Relaxed structures: Ge4SF6

In Ge4SF6, every S atom was replaced by O, Se or Te. Each began in the structure of Ge4SF6, and the atoms and the lattice relaxed within its symmetry.

Ge4SF6 (R3), relaxed in r2SCAN+rVV10 (VASP):
{"group": "R3", "cell": {"a": 8.274, "c": 9.365}, "sites": [["F", "9b", 0.006, 0.708, 0.9032], ["F", "9b", 0.0362, 0.2015, 0.1168], ["Ge", "3a", 0, 0, 0.9868], ["Ge", "9b", 0.0163, 0.5048, 0.9723], ["S", "3a", 0, 0, 0.4057]]}

Ge4SF6 (R3), relaxed in rev-vdW-DF2 (VASP):
{"group": "R3", "cell": {"a": 8.258, "c": 9.674}, "sites": [["F", "9b", 0.0364, 0.2094, 0.1194], ["F", "9b", 0.0465, 0.6676, 0.5679], ["Ge", "3a", 0, 0, 0.9922], ["Ge", "9b", 0.0115, 0.5056, 0.9713], ["S", "3a", 0, 0, 0.4013]]}

Ge4OF6 (R3), relaxed in rev-vdW-DF2 (VASP):
{"group": "R3", "cell": {"a": 7.675, "c": 12.715}, "sites": [["F", "9b", 0.0284, 0.7359, 0.9293], ["F", "9b", 0.071, 0.2399, 0.1302], ["Ge", "3a", 0, 0, 0.031], ["Ge", "9b", 0.0442, 0.5014, 0.9508], ["O", "3a", 0, 0, 0.3073]]}

Ge4SeF6 (R3), relaxed in rev-vdW-DF2 (VASP):
{"group": "R3", "cell": {"a": 8.367, "c": 9.752}, "sites": [["F", "9b", 0.0379, 0.208, 0.12], ["F", "9b", 0.0477, 0.667, 0.5678], ["Ge", "3a", 0, 0, 0.9954], ["Ge", "9b", 0.0034, 0.5046, 0.9663], ["Se", "3a", 0, 0, 0.4113]]}

Ge4TeF6 (R3), relaxed in rev-vdW-DF2 (VASP):
{"group": "R3", "cell": {"a": 8.669, "c": 9.927}, "sites": [["F", "9b", 0.0047, 0.7182, 0.9012], ["F", "9b", 0.0421, 0.2025, 0.1215], ["Ge", "3a", 0, 0, 0.0017], ["Ge", "9b", 0.1583, 0.8207, 0.2908], ["Te", "3a", 0, 0, 0.4273]]}
